Computed properties of La3Rh2ZnGa2 (Ima2)

La3Rh2ZnGa2 was derived from La3Rh2In3 (P-62m) by replacing 66.7% of the In by Ga in an ordered pattern, then replacing In by Zn, then rearranging the Ga and Zn atoms into a pattern of space group Ima2.

How was it computed?
Our DFT code relaxed the cell in PBEsol, with our DFT code's soft PAW datasets, plane waves to 420 eV, Gaussian smearing of 0.1 eV. That geometry also served for the hybrid HSE06 (our DFT code).

Computing times, on virtual CPUs of a shared AMD EPYC server
Method | k-points | One run
PBEsol (our DFT code) | 5×5×5 | 2.2 min on 1 CPU
HSE06 (our DFT code) | 5×5×5 | 3.6 min on 12 CPUs
HSE12s (our DFT code) | 5×5×5 | 2.9 min on 12 CPUs
One run is the wall time to compute the 16-atom cell from scratch, at fixed geometry with those k-points, plus any analysis of its bands, orbitals and charges, which differs between methods.

HSE06 tends to make a metal's bands too wide and its moments too large, so a GGA is often nearer to measurement. The density of states is a broadened average over interpolated bands, and can be 20% or more from the value at the Fermi level itself. The k-mesh alone can make changes of about 3% in the density of states, so its trend here is hardly resolved.

Where are the atoms?
The crystal is orthorhombic (Ima2). Its primitive cell in POSCAR format:
La3Rh2ZnGa2
1.0
-7.0464 -0.0102 0
0 0 -8.1184
3.5322 -6.2048 -4.0592
Rh Ga Zn La
4 4 2 6
Direct
0.3405 0.9113 0.6774
0.3333 0.4127 0.6746
0.664 0.0878 0.3243
0.6596 0.5865 0.3271
0.9966 0.876 0.748
0.7685 0.7497 0.0005
0.7689 0.2494 0.0012
0.2494 0.1232 0.2536
0.9972 0.3703 0.7594
0.2386 0.6289 0.2423
0.0004 0.3003 0.4011
0.0004 0.7986 0.4011
0.4023 0.9996 0.0008
0.4023 0.4996 0.0008
0.6001 0.2006 0.6006
0.6001 0.6989 0.6006

What does the calculation predict?
Property | PBEsol | HSE06
Formation energy (eV/atom) | −0.578 | n/a
Volume per atom (Å³) | 22.20 | n/a
Density of states within 0.4 eV of E_F (states/eV per atom) | 0.77 | 0.60

It has no band gap in PBEsol, and the states at the Fermi level are mainly La d and Ga p. It has none in HSE06 or HSE12s either. r2SCAN in the program GPAW has no result, as it didn't converge within the allowed steps.

What is known of its stability?
At 0 K, the machine-learned potential PET-OMat-S finds no imaginary vibration at the zone centre.